Relaxed structures: Ge6SSe4Te

Hydrostatic pressure was applied to Ge6SSe4Te. The atoms and the lattice relaxed at each pressure.

Ge6SSe4Te (Cm), relaxed in PBEsol (GPAW):
{"group": "Cm", "cell": {"a": 20.928, "b": 3.937, "c": 6.809, "beta": 108.73}, "sites": [["Ge", "2a", 0, 0, 0.9906], ["Ge", "2a", 0.0007, 0.5, 0.5132], ["Ge", "2a", 0.1744, 0, 0.8485], ["Ge", "2a", 0.179, 0.5, 0.3411], ["Ge", "2a", 0.3403, 0, 0.6867], ["Ge", "2a", 0.3428, 0.5, 0.1644], ["S", "2a", 0.4078, 0, 0.0691], ["Se", "2a", 0.0738, 0.5, 0.907], ["Se", "2a", 0.2442, 0.5, 0.7466], ["Se", "2a", 0.2501, 0, 0.2465], ["Se", "2a", 0.4077, 0.5, 0.5757], ["Te", "2a", 0.0793, 0, 0.4105]]}

Ge6SSe4Te (Cm), relaxed in r2SCAN (VASP):
{"group": "Cm", "cell": {"a": 22.621, "b": 3.939, "c": 6.793, "beta": 107.09}, "sites": [["Ge", "2a", 0.0053, 0, 0.9959], ["Ge", "2a", 0.0064, 0.5, 0.5158], ["Ge", "2a", 0.1795, 0, 0.8506], ["Ge", "2a", 0.183, 0.5, 0.3473], ["Ge", "2a", 0.3447, 0, 0.6884], ["Ge", "2a", 0.3456, 0.5, 0.1708], ["S", "2a", 0.4007, 0, 0.0643], ["Se", "2a", 0.0678, 0.5, 0.8997], ["Se", "2a", 0.2398, 0.5, 0.741], ["Se", "2a", 0.2452, 0, 0.2442], ["Se", "2a", 0.4045, 0.5, 0.5727], ["Te", "2a", 0.0775, 0, 0.4094]]}

Ge6SSe4Te (Cm), at 1.5 GPa, relaxed in HSE06 (VASP):
{"group": "Cm", "cell": {"a": 21.587, "b": 3.923, "c": 6.771, "beta": 107.9}, "sites": [["Ge", "2a", 0.1555, 0, 0.8322], ["Ge", "2a", 0.1573, 0.5, 0.3125], ["Ge", "2a", 0.3187, 0, 0.6552], ["Ge", "2a", 0.323, 0.5, 0.1507], ["Ge", "2a", 0.4962, 0, 0.4854], ["Ge", "2a", 0.4971, 0.5, 0.0075], ["S", "2a", 0.0958, 0.5, 0.9332], ["Se", "2a", 0.0941, 0, 0.4258], ["Se", "2a", 0.2527, 0.5, 0.7541], ["Se", "2a", 0.2585, 0, 0.2564], ["Se", "2a", 0.4294, 0, 0.097], ["Te", "2a", 0.4219, 0.5, 0.5902]]}

Ge6SSe4Te (Cm), at 1.5 GPa, relaxed in PBEsol (GPAW):
{"group": "Cm", "cell": {"a": 20.618, "b": 3.912, "c": 6.766, "beta": 108.93}, "sites": [["Ge", "2a", 0.1733, 0, 0.8489], ["Ge", "2a", 0.1781, 0.5, 0.3389], ["Ge", "2a", 0.3391, 0, 0.6857], ["Ge", "2a", 0.3421, 0.5, 0.1633], ["Ge", "2a", 0.4989, 0.5, 0.9906], ["Ge", "2a", 0.4995, 0, 0.5109], ["S", "2a", 0.4095, 0, 0.0709], ["Se", "2a", 0.0749, 0.5, 0.9083], ["Se", "2a", 0.2449, 0.5, 0.7476], ["Se", "2a", 0.2515, 0, 0.2479], ["Se", "2a", 0.4082, 0.5, 0.576], ["Te", "2a", 0.08, 0, 0.4111]]}

Ge6SSe4Te (Cm), at 1.5 GPa, relaxed in r2SCAN (VASP):
{"group": "Cm", "cell": {"a": 21.789, "b": 3.925, "c": 6.773, "beta": 107.74}, "sites": [["Ge", "2a", 0.1552, 0, 0.8312], ["Ge", "2a", 0.1568, 0.5, 0.3121], ["Ge", "2a", 0.3184, 0, 0.6542], ["Ge", "2a", 0.3222, 0.5, 0.1503], ["Ge", "2a", 0.4956, 0, 0.4851], ["Ge", "2a", 0.4964, 0.5, 0.0067], ["S", "2a", 0.0968, 0.5, 0.934], ["Se", "2a", 0.0944, 0, 0.4263], ["Se", "2a", 0.2532, 0.5, 0.7548], ["Se", "2a", 0.2587, 0, 0.2569], ["Se", "2a", 0.4302, 0, 0.0981], ["Te", "2a", 0.422, 0.5, 0.5905]]}

Ge6SSe4Te (Cm), at 3 GPa, relaxed in HSE06 (VASP):
{"group": "Cm", "cell": {"a": 21.165, "b": 3.902, "c": 6.737, "beta": 108.2}, "sites": [["Ge", "2a", 0.156, 0, 0.8331], ["Ge", "2a", 0.1583, 0.5, 0.3127], ["Ge", "2a", 0.3194, 0, 0.6569], ["Ge", "2a", 0.3241, 0.5, 0.1508], ["Ge", "2a", 0.4973, 0, 0.4863], ["Ge", "2a", 0.4981, 0.5, 0.0079], ["S", "2a", 0.0942, 0.5, 0.9317], ["Se", "2a", 0.0937, 0, 0.4257], ["Se", "2a", 0.2514, 0.5, 0.7537], ["Se", "2a", 0.2577, 0, 0.2557], ["Se", "2a", 0.4281, 0, 0.0955], ["Te", "2a", 0.4214, 0.5, 0.5901]]}

Ge6SSe4Te (Cm), at 3 GPa, relaxed in PBEsol (GPAW):
{"group": "Cm", "cell": {"a": 20.352, "b": 3.889, "c": 6.728, "beta": 109.15}, "sites": [["Ge", "2a", 0.172, 0, 0.8489], ["Ge", "2a", 0.1772, 0.5, 0.3366], ["Ge", "2a", 0.338, 0, 0.6852], ["Ge", "2a", 0.3414, 0.5, 0.1628], ["Ge", "2a", 0.4977, 0.5, 0.9906], ["Ge", "2a", 0.4982, 0, 0.5087], ["S", "2a", 0.4112, 0, 0.0726], ["Se", "2a", 0.0761, 0.5, 0.9094], ["Se", "2a", 0.2458, 0.5, 0.7482], ["Se", "2a", 0.2529, 0, 0.2486], ["Se", "2a", 0.4089, 0.5, 0.5766], ["Te", "2a", 0.0807, 0, 0.4116]]}

Ge6SSe4Te (Cm), at 3 GPa, relaxed in r2SCAN (VASP):
{"group": "Cm", "cell": {"a": 21.271, "b": 3.907, "c": 6.744, "beta": 108.15}, "sites": [["Ge", "2a", 0.0022, 0, 0.9923], ["Ge", "2a", 0.003, 0.5, 0.514], ["Ge", "2a", 0.1764, 0, 0.8493], ["Ge", "2a", 0.1807, 0.5, 0.3443], ["Ge", "2a", 0.3421, 0, 0.6874], ["Ge", "2a", 0.344, 0.5, 0.1675], ["S", "2a", 0.405, 0, 0.0675], ["Se", "2a", 0.0713, 0.5, 0.9037], ["Se", "2a", 0.2423, 0.5, 0.7444], ["Se", "2a", 0.2482, 0, 0.2458], ["Se", "2a", 0.4063, 0.5, 0.5741], ["Te", "2a", 0.0786, 0, 0.4097]]}

Ge6SSe4Te (Cm), at 4.5 GPa, relaxed in HSE06 (VASP):
{"group": "Cm", "cell": {"a": 20.851, "b": 3.883, "c": 6.699, "beta": 108.39}, "sites": [["Ge", "2a", 0.1564, 0, 0.8339], ["Ge", "2a", 0.1592, 0.5, 0.3132], ["Ge", "2a", 0.3201, 0, 0.6584], ["Ge", "2a", 0.325, 0.5, 0.1507], ["Ge", "2a", 0.4983, 0, 0.4875], ["Ge", "2a", 0.4989, 0.5, 0.0084], ["S", "2a", 0.0929, 0.5, 0.9303], ["Se", "2a", 0.0934, 0, 0.4254], ["Se", "2a", 0.2505, 0.5, 0.753], ["Se", "2a", 0.2572, 0, 0.255], ["Se", "2a", 0.4272, 0, 0.0944], ["Te", "2a", 0.4211, 0.5, 0.5898]]}

Ge6SSe4Te (Cm), at 4.5 GPa, relaxed in PBEsol (GPAW):
{"group": "Cm", "cell": {"a": 20.129, "b": 3.868, "c": 6.691, "beta": 109.29}, "sites": [["Ge", "2a", 0.0032, 0.5, 0.4937], ["Ge", "2a", 0.0035, 0, 0.0089], ["Ge", "2a", 0.1595, 0, 0.8378], ["Ge", "2a", 0.1632, 0.5, 0.3155], ["Ge", "2a", 0.3239, 0, 0.666], ["Ge", "2a", 0.3293, 0.5, 0.1506], ["S", "2a", 0.0871, 0.5, 0.9259], ["Se", "2a", 0.0903, 0, 0.4228], ["Se", "2a", 0.2456, 0.5, 0.7504], ["Se", "2a", 0.2533, 0, 0.2512], ["Se", "2a", 0.4227, 0, 0.0896], ["Te", "2a", 0.4184, 0.5, 0.5876]]}

Ge6SSe4Te (Cm), at 4.5 GPa, relaxed in r2SCAN (VASP):
{"group": "Cm", "cell": {"a": 20.902, "b": 3.889, "c": 6.711, "beta": 108.43}, "sites": [["Ge", "2a", 0.0012, 0, 0.9918], ["Ge", "2a", 0.0018, 0.5, 0.5126], ["Ge", "2a", 0.1753, 0, 0.849], ["Ge", "2a", 0.1798, 0.5, 0.3425], ["Ge", "2a", 0.3411, 0, 0.6868], ["Ge", "2a", 0.3433, 0.5, 0.1665], ["S", "2a", 0.4065, 0, 0.0689], ["Se", "2a", 0.0725, 0.5, 0.9051], ["Se", "2a", 0.2432, 0.5, 0.7454], ["Se", "2a", 0.2494, 0, 0.2465], ["Se", "2a", 0.4068, 0.5, 0.5747], ["Te", "2a", 0.0791, 0, 0.4101]]}
